Relaxed structures: Sn2SSe

Sheets with different numbers of (001) layers were taken from layered Sn2SSe, stacked as in the bulk. Indices refer to the conventional cell of the ordered crystal (Amm2). Each sheet stands free in vacuum, and its atoms and in-plane lattice relaxed.

A sheet of Sn2SSe (Amm2), 1 layer, relaxed in rev-vdW-DF2 (VASP):
4
Lattice="4.208 0 0 0 4.2076 0 0 0 15.8872" pbc="T T F"
Sn 0 2.104 6.531
Se 2.104 0 6.643
S 0 2.104 9.117
Sn 2.104 0 9.345

A sheet of Sn2SSe (Amm2), 2 layers, relaxed in rev-vdW-DF2 (VASP):
8
Lattice="4.1953 0 0 0 4.201 0 0 0 21.6915" pbc="T T F"
Sn 0 2.1 6.53
Se 2.098 0 6.641
S 0 2.1 9.128
Sn 2.098 0 9.36
Sn 2.098 2.1 12.298
Se 0 0 12.461
S 2.098 2.1 14.901
Sn 0 0 15.17

A sheet of Sn2SSe (Amm2), 4 layers, relaxed in rev-vdW-DF2 (VASP):
16
Lattice="4.19 0 0 0 4.1991 0 0 0 33.2999" pbc="T T F"
Sn 0 2.1 6.519
Se 2.095 0 6.63
S 0 2.1 9.119
Sn 2.095 0 9.35
Sn 2.095 2.1 12.297
Se 0 0 12.446
S 2.095 2.1 14.912
Sn 0 0 15.171
Sn 0 2.1 18.111
Se 2.095 0 18.262
S 0 2.1 20.726
Sn 2.095 0 20.986
Sn 2.095 2.1 23.918
Se 0 0 24.083
S 2.095 2.1 26.523
Sn 0 0 26.793
